Relaxed structures: ZnCO3

In ZnCO3 at 5 GPa, every Zn atom was replaced by Mg, Ca, Mn or Fe. Each began in the structure of ZnCO3, and the atoms and the lattice relaxed at 5 GPa within its symmetry.

MgCO3 (R-3c), at 5 GPa, relaxed in PBEsol (VASP):
{"group": "R-3c", "cell": {"a": 4.605, "c": 14.55}, "sites": [["C", "6a", 0, 0, 0.25], ["Mg", "6b", 0, 0, 0], ["O", "18e", 0, 0.2799, 0.75]]}

CaCO3 (R-3c), at 5 GPa, relaxed in PBEsol (VASP):
{"group": "R-3c", "cell": {"a": 4.966, "c": 16.18}, "sites": [["C", "6a", 0, 0, 0.25], ["Ca", "6b", 0, 0, 0], ["O", "18e", 0, 0.2598, 0.25]]}

MnCO3 (R-3c), at 5 GPa, spin-polarized, relaxed in PBEsol (VASP):
{"group": "R-3c", "cell": {"a": 4.727, "c": 15.006}, "sites": [["C", "6a", 0, 0, 0.25], ["Mn", "6b", 0, 0, 0], ["O", "18e", 0, 0.2733, 0.25]]}

FeCO3 (R-3c), at 5 GPa, spin-polarized, relaxed in PBEsol (VASP):
{"group": "R-3c", "cell": {"a": 4.648, "c": 14.504}, "sites": [["C", "6a", 0, 0, 0.25], ["Fe", "6b", 0, 0, 0], ["O", "18e", 0, 0.2782, 0.75]]}
